Relaxed structures: InMn2Rh3

In InMn2Rh3, a fraction x of the In atoms was replaced by Li. Every composition used one cell of 12 atoms with 2 of these sites, and the atoms and the lattice relaxed.

LiInMn4Rh6 (I4/mmm), spin-polarized, relaxed in PBEsol (Quantum ESPRESSO):
{"group": "I4/mmm", "cell": {"a": 4.203, "c": 18.552}, "sites": [["In", "2b", 0, 0, 0.5], ["Li", "2a", 0, 0, 0], ["Mn", "4e", 0, 0, 0.1684], ["Mn", "4e", 0, 0, 0.3309], ["Rh", "4d", 0, 0.5, 0.25], ["Rh", "8g", 0, 0.5, 0.0921]]}
